Relaxed structures: Mn3Ge

Films of Mn3Ge with (0001) faces were cut to different thicknesses. Each has the bulk's composition, and bare surfaces. The in-plane lattice was held at the bulk's, and all atoms relaxed.

The (0001) surface of Mn3Ge (P63/mmc), 4.2 Å film, spin-polarized, relaxed in PBE (VASP):
8
Lattice="5.1624 0 0 -2.5812 4.4708 0 0 0 15.0869" pbc="T T F"
Ge 0 2.981 6.21
Mn 1.32 0.762 6.595
Mn 3.843 0.762 6.595
Mn 2.581 2.947 6.595
Mn 0 1.524 8.492
Mn -1.262 3.709 8.492
Mn 1.262 3.709 8.492
Ge 2.581 1.49 8.877

The (0001) surface of Mn3Ge (P63/mmc), 6.3 Å film, spin-polarized, relaxed in PBE (VASP):
12
Lattice="5.1624 0 0 -2.5812 4.4708 0 0 0 17.1738" pbc="T T F"
Ge 0 2.981 6.325
Mn 1.273 0.735 6.562
Mn 3.889 0.735 6.562
Mn 2.581 3.001 6.562
Mn 0 1.432 8.587
Ge 2.581 1.49 8.587
Mn -1.341 3.755 8.587
Mn 1.341 3.755 8.587
Mn 1.273 0.735 10.612
Mn 3.889 0.735 10.612
Mn 2.581 3.001 10.612
Ge 0 2.981 10.848

The (0001) surface of Mn3Ge (P63/mmc), 8.3 Å film, spin-polarized, relaxed in PBE (VASP):
16
Lattice="5.1624 0 0 -2.5812 4.4708 0 0 0 19.2607" pbc="T T F"
Ge 0 2.981 6.316
Mn 1.286 0.743 6.548
Mn 3.876 0.743 6.548
Mn 2.581 2.986 6.548
Mn 0 1.428 8.582
Ge 2.581 1.49 8.648
Mn -1.344 3.757 8.582
Mn 1.344 3.757 8.582
Ge 0 2.981 10.612
Mn 1.237 0.714 10.678
Mn 3.925 0.714 10.678
Mn 2.581 3.042 10.678
Mn 0 1.485 12.713
Mn -1.295 3.728 12.713
Mn 1.295 3.728 12.713
Ge 2.581 1.49 12.945
